Relaxed structures: In4GaP5

In In4GaP5, a fraction x of the In atoms was replaced by Al. Every composition used one cell of 20 atoms with 8 of these sites, and the atoms and the lattice relaxed.

In4GaP5 (Cm), relaxed in PBE:
{"group": "Cm", "cell": {"a": 7.188, "b": 4.154, "c": 17.138, "beta": 98.01}, "sites": [["Ga", "2a", 0.0999, 0.5, 0.7993], ["In", "2a", 0.2021, 0, 0.6064], ["In", "2a", 0.3007, 0.5, 0.4021], ["In", "2a", 0.3992, 0, 0.1977], ["In", "2a", 0.4978, 0.5, 0.9933], ["P", "2a", 0.0529, 0.5, 0.6588], ["P", "2a", 0.1516, 0, 0.4548], ["P", "2a", 0.2501, 0.5, 0.2505], ["P", "2a", 0.3487, 0, 0.0462], ["P", "2a", 0.447, 0.5, 0.841]]}
